Relaxed structures: Cd2AsCl

Films of Cd2AsCl with (11-20) faces were cut to different thicknesses. Each has the bulk's composition, and bare surfaces. Indices refer to the conventional cell of the ordered crystal (P3m1). The in-plane lattice was held at the bulk's, and all atoms relaxed.

The (11-20) surface of Cd2AsCl (P3m1), 6.8 Å film, relaxed in PBE (Quantum ESPRESSO):
12
Lattice="7.0754 0 0 0 7.8163 0 0 0 17.5082" pbc="T T F"
As 0.725 3.715 6.176
Cd 3.126 4.228 6.838
Cl 4.548 6.385 6.886
Cd 0.395 6.127 7.048
Cd 3.262 0.021 8.754
As 0.702 0.257 8.754
Cl 4.426 2.669 8.754
Cd 0.47 3.039 8.754
Cd 0.395 6.127 10.46
Cl 4.548 6.385 10.622
Cd 3.126 4.228 10.67
As 0.725 3.715 11.333
